Computed properties of P2Ir2O7 (Fd-3m)

This crystal was derived from Bi2Ir2O7 (Fd-3m) by replacing Bi by P.

r2SCAN: meta-GGA DFT (VASP), gave the structure
PBEsol: plane-wave DFT (VASP), relaxed for itself
MACE-MPA-0: machine-learned potential, relaxed for itself

Computing times, on virtual CPUs of a shared Intel Xeon server
Method | k-points | One run
r2SCAN (VASP) | 6×6×6 | 4.3 min on 2 CPUs
PBEsol (VASP) | 6×6×6 | 4.1 min on 1 CPU
r2SCAN (VASP, second run) | 6×6×6 | 2.1 min on 6 CPUs
MACE-MPA-0 | n/a | under 1 s on 1 CPU
One run is the wall time to compute the 22-atom cell from scratch, at fixed geometry with those k-points, plus any analysis of its bands, orbitals and charges, which differs between methods.

A machine-learned potential finds that this structure, once disturbed, distorts and gains at least 339 meV per atom. The formation energy's elemental references include orthorhombic P. Optical values are for the mean permittivity over polarisations, from direct transitions, broadened by 0.1 eV or more, and lack excitons, local fields and phonons. They have a k-mesh of their own (8×8×8), which can leave them a few per cent off. Free electrons have Gaussian fillings of 0.2 eV here, and an assumed damping of 0.1 eV. In tests on known metals, the reflectance of orange or red light was typically 5 points off, but up to 30 in coloured ones such as copper and gold. In tests on known crystals, the index and extinction at 193 nm were typically 0.1 off, and at times 0.6. The density of states is a broadened average over interpolated bands, and can be 20% or more from the value at the Fermi level itself.

{"space_group": "Fd-3m (No. 227, origin choice 1)", "abc_angstrom": [9.773, 9.773, 9.773], "angles": [90, 90, 90], "sites": [["O", "8a", 0, 0, 0], ["O", "48f", 0, 0, 0.2789], ["Ir", "16d", 0.125, 0.125, 0.625], ["P", "16c", 0.125, 0.125, 0.125]]}

Property | r2SCAN | PBEsol | MACE-MPA-0
Formation energy (eV/atom) | −0.651 | −0.752 | −0.756
Volume per atom (Å³) | 10.61 | 10.43 | 10.76
Reflectance at 589 nm (%) | 30.4 | 29.5 | n/a
Refractive index at 589 nm | 2.19 | 2.35 | n/a
Extinction coefficient at 193 nm | 1.85 | 2.16 | n/a
Bulk modulus (GPa) | n/a | n/a | 193
Density of states within 0.4 eV of E_F (states/eV per atom) | 0.33 | 0.33 | n/a

It has no band gap in r2SCAN, and the states at the Fermi level are mainly Ir d and O p.

At 0 K, MACE-MPA-0 finds it unstable, with imaginary vibration at the zone centre (down to 417i cm⁻¹).